Trigonal Cd2NF from first principles

Cd2NF was derived from Ca2NF (P-3m1; itself a randomly generated crystal) by replacing Ca by Cd.

VASP relaxed the cell in r2SCAN, with PBE PAW potentials (N, F, Cd), a 520 eV cutoff, Gaussian smearing of 0.1 eV. A copy was also relaxed with PBE (VASP) and the machine-learned potential PET-MAD-S 1.6.

Computing times, on virtual CPUs of a shared server
Method | k-points | One run
r2SCAN (VASP) | 13×13×7 | not given
r2SCAN (GPAW) | 13×13×7 | 4.1 min on 8 CPUs
PBE (VASP) | 13×13×7 | not given
r2SCAN+rVV10 (VASP) | 13×13×7 | not given
PET-MAD-S 1.6 | n/a | under 1 s on 1 CPU
One run is the wall time to compute the 4-atom cell from scratch, at fixed geometry with those k-points, plus any analysis of its bands, orbitals and charges, which differs between methods.

A machine-learned potential finds that this structure, once disturbed, distorts and gains at least 57 meV per atom. The density of states is a broadened average over interpolated bands, and can be 20% or more from the value at the Fermi level itself. The Fermi velocity is from interpolated bands, which at times puts it 10 to 20% too low.

Formation energy (eV/atom): r2SCAN gives −0.537, PBE gives −0.350, PET-MAD-S 1.6 gives −0.553
Volume per atom (Å³): r2SCAN gives 14.73, PBE gives 15.36, PET-MAD-S 1.6 gives 14.51
Density of states at E_F (states/eV per atom): r2SCAN gives 0.18, PBE gives 0.20
Mean Fermi velocity (10⁵ m/s): r2SCAN gives 2.1, PBE gives 2.0

It has no band gap in r2SCAN, and the states at the Fermi level are mainly N p.

A sample of this composition has been made, with a cell that fits Fm-3m (Manjunath et al., 2018).

At 0 K, PET-MAD-S 1.6 finds it unstable, with imaginary vibration at the zone centre (down to 126i cm⁻¹).

The crystal is trigonal (P-3m1). Its primitive cell in JSON:
{"lattice_angstrom": [[3.3839, 0.0, 0.0], [-1.6919, 2.9305, 0.0], [0.0, 0.0, 5.9426]], "species": ["N", "F", "Cd", "Cd"], "fractional": [[0.0, 0.0, 0.5], [0.0, 0.0, 0.0], [0.3333, 0.6667, 0.7107], [0.6667, 0.3333, 0.2893]]}